Relaxed structures: InGaO3

One point defect at a time was put into InGaO3: In-on-Ga antisite; In vacancy; F interstitial. The perfect cell has 30 atoms. Its lattice was held, and the atoms relaxed.

A neutral In-on-Ga antisite in InGaO3 (P63/mmc), 30-atom cell, relaxed in PBE (VASP):
{"group": "P-62m", "cell": {"a": 5.835, "c": 12.221}, "sites": [["Ga", "2d", "1/3", "2/3", 0.5], ["Ga", "3f", 0, 0.6668, 0], ["In", "1b", 0, 0, 0.5], ["In", "6i", 0, 0.3363, 0.246], ["O", "2e", 0, 0, 0.3281], ["O", "3f", 0, 0.3335, 0], ["O", "3g", 0, 0.3589, 0.5], ["O", "4h", "1/3", "2/3", 0.334], ["O", "6i", 0, 0.6671, 0.1607]]}

A neutral In vacancy in InGaO3 (P63/mmc), 30-atom cell, spin-polarized, relaxed in PBE (VASP):
{"group": "P-31m", "cell": {"a": 5.835, "c": 12.221}, "sites": [["Ga", "6k", 0, 0.332, 0.249], ["In", "1a", 0, 0, 0], ["In", "2c", "1/3", "2/3", 0], ["In", "2d", "1/3", "2/3", 0.5], ["O", "2e", 0, 0, 0.2506], ["O", "4h", "1/3", "2/3", 0.2386], ["O", "6k", 0, 0.3313, 0.0859], ["O", "6k", 0, 0.3731, 0.4044]]}

A neutral F interstitial in InGaO3 (P63/mmc), 30-atom cell, spin-polarized, relaxed in PBE (VASP):
31
Lattice="0 5.8353 0 -5.0535 -2.9176 0 0 0 12.2209" pbc="T T T"
In -4.966 2.849 0.018
O -4.871 -1.061 1.016
O -3.248 1.885 1.017
O -1.668 4.769 1.002
O -0.178 -0.094 2.85
Ga -3.544 1.934 2.95
F -0.91 3.031 2.933
Ga -4.66 -1.179 3.09
Ga -1.741 -0.971 3.067
O -3.254 0.177 3.131
O -3.083 3.637 3.389
O -5.001 -1.078 5.074
O -3.331 1.882 5.133
O -1.552 4.819 5.107
In -3.29 -0.078 6.085
In -1.606 2.855 6.102
In -4.974 2.86 6.214
O -4.962 0.87 7.196
O -1.629 0.919 7.197
O -3.265 3.853 7.199
O -4.965 2.849 9.105
O -3.275 -0.062 9.218
Ga -4.958 0.904 9.165
Ga -1.594 0.911 9.164
O -1.582 2.851 9.16
Ga -3.271 3.824 9.166
O -4.967 0.93 11.141
O -1.564 0.913 11.138
O -3.272 3.779 11.111
In -3.273 -0.075 12.127
In -1.563 2.839 12.214
